Relaxed structures from a DFT study of InP (F-43m) with O on 1.56% of the P sites (3.1×10²⁰ cm⁻³); periodic array of neutral dopants, at the undoped r2SCAN+rVV10 lattice

They can include metastable forms, forms that only their symmetry keeps from distorting, and reference structures, such as a clean host or a free molecule. Many lattices were held, and may come from another functional.

A doped cell (64 In, 1 O and 63 P atoms), relaxed in r2SCAN on the undoped crystal's lattice:
128
Lattice="0 11.7714 11.7714 11.7714 0 11.7714 11.7714 11.7714 0" pbc="T T T"
In 5.885 5.885 -0.001
In 8.829 8.829 -0.001
P 1.471 1.471 1.466
P 4.413 4.413 1.471
P 7.357 7.357 1.471
P 10.301 10.301 1.471
In 2.94 0.003 2.942
In 0.003 2.94 2.942
In 8.829 5.885 2.944
In 5.885 8.829 2.944
P 4.414 1.471 4.414
P 1.471 4.414 4.414
P 7.358 4.413 4.415
P 4.413 7.358 4.415
P 10.301 7.356 4.415
P 7.356 10.301 4.415
P 13.243 10.3 4.414
P 10.3 13.243 4.414
In 5.886 0.003 5.888
In 2.943 2.943 5.885
In 0.003 5.886 5.888
In 5.888 5.888 5.889
In 8.826 8.826 5.889
In 14.712 8.828 5.888
In 11.771 11.771 5.885
In 8.828 14.712 5.888
P 7.362 1.471 7.357
P 4.414 4.414 7.357
P 10.35 4.364 7.359
P 1.471 7.362 7.357
P 7.357 7.357 7.368
P 13.243 7.352 7.357
P 10.3 10.3 7.357
P 16.186 10.3 7.357
P 4.364 10.35 7.359
P 7.352 13.243 7.357
P 13.243 13.243 7.357
P 10.3 16.186 7.357
In 5.886 2.94 8.826
In 2.94 5.886 8.826
In 8.854 5.86 8.824
In 11.774 8.828 8.826
In 5.86 8.854 8.824
In 8.828 11.774 8.826
In 14.715 11.771 8.829
In 11.771 14.715 8.829
P 10.35 1.473 10.25
P 13.241 4.364 10.25
P 1.473 10.35 10.25
P 4.364 13.241 10.25
P 7.361 4.411 10.296
P 4.411 7.361 10.296
P 10.304 7.353 10.296
P 16.185 7.356 10.299
P 7.353 10.304 10.296
P 13.243 10.3 10.3
P 19.129 10.301 10.299
P 10.3 13.243 10.3
P 16.186 13.243 10.3
P 7.356 16.185 10.299
P 13.243 16.186 10.3
P 10.301 19.129 10.299
In 8.854 2.938 11.746
In 11.776 5.86 11.746
In 2.938 8.854 11.746
In 5.86 11.776 11.746
In 5.885 5.885 11.771
In 8.829 8.829 11.771
In 14.711 8.826 11.774
In 11.774 11.774 11.772
In 17.66 11.775 11.774
In 8.826 14.711 11.774
In 14.712 14.712 11.772
In 11.775 17.66 11.774
P 10.304 4.411 13.239
P 7.357 7.357 13.243
P 13.232 7.357 13.243
P 4.411 10.304 13.239
P 10.304 10.304 13.247
P 16.185 10.301 13.244
P 7.357 13.232 13.243
P 13.243 13.243 13.248
P 19.129 13.254 13.243
P 10.301 16.185 13.244
P 16.182 16.182 13.247
P 13.254 19.129 13.243
In 8.829 5.885 14.715
In 14.711 5.888 14.712
In 5.885 8.829 14.715
In 11.776 8.854 14.74
In 8.854 11.776 14.74
In 14.717 11.769 14.72
In 20.597 11.775 14.712
In 5.888 14.711 14.712
In 11.769 14.717 14.72
In 17.632 14.709 14.74
In 14.709 17.632 14.74
In 11.775 20.597 14.712
P 10.304 7.361 16.189
P 7.361 10.304 16.189
P 13.241 10.35 16.236
P 10.35 13.241 16.236
P 16.135 13.245 16.236
P 13.245 16.135 16.236
P 19.125 16.182 16.189
P 16.182 19.125 16.189
In 14.717 8.834 17.655
In 8.854 8.854 17.662
In 17.651 11.769 17.655
In 8.834 14.717 17.655
In 17.632 17.632 17.662
In 11.769 17.651 17.655
In 11.913 11.913 17.798
In 14.573 14.573 17.798
P 10.35 10.35 19.127
O 13.243 13.243 19.129
P 16.135 16.135 19.127
P 19.129 19.129 19.117
In 14.573 11.913 20.459
In 11.913 14.573 20.459
In 11.769 8.834 20.602
In 8.834 11.769 20.602
In 17.651 14.717 20.602
In 14.717 17.651 20.602
In 20.597 17.66 20.596
In 17.66 20.597 20.596
In 11.769 11.769 23.537
In 14.717 14.717 23.537
